Orthorhombic HfGe2SiO8 from first principles

This crystal was built from HfZr2TiO8 (Pmm2; itself made from HfO2 by substitution) by replacing Zr by Ge, then replacing Ti by Si.

Structure relaxed by PBE+D3(BJ) in the program VASP.

Computing times, on virtual CPUs of a shared server
Method | k-points | One run
PBE+D3(BJ) (VASP) | 9×11×3 | 4.9 min on 1 CPU
One run is the wall time to compute the 12-atom cell from scratch, at fixed geometry with those k-points, plus any analysis of its bands, orbitals and charges, which differs between methods.

A machine-learned potential finds that this structure, once disturbed, distorts and gains at least 85 meV per atom.

Band gap (eV): PBE+D3(BJ) gives 2.49
Formation energy (eV/atom): PBE+D3(BJ) gives −2.151
Volume per atom (Å³): PBE+D3(BJ) gives 10.92
Harmonic-mean electron mass (m_e): PBE+D3(BJ) gives 0.357

In PBE+D3(BJ) the gap is indirect; the valence edge is mainly O p; the conduction edge is mainly Ge s, O s and O p.

The crystal is orthorhombic, Pmm2 (No. 25), with a = 2.962 Å, b = 3.610 Å, c = 12.256 Å. Its sites are O 1c (1/2, 0, 0.6739), 1b (0, 1/2, 0.5955), 1b (0, 1/2, 0.8121), 1c (1/2, 0, 0.9514), 1c (1/2, 0, 0.1680), 1b (0, 1/2, 0.0864), 1b (0, 1/2, 0.2827), 1c (1/2, 0, 0.4274); Si 1d (1/2, 1/2, 0.2125); Ge 1d (1/2, 1/2, 0.7305), 1a (0, 0, 0.0332); Hf 1a (0, 0, 0.5263). Hf has 6 O at 1.91 to 2.34 Å; Si has 6 O at 1.71 to 2.14 Å; Ge has 6 O at 1.79 to 2.22 Å.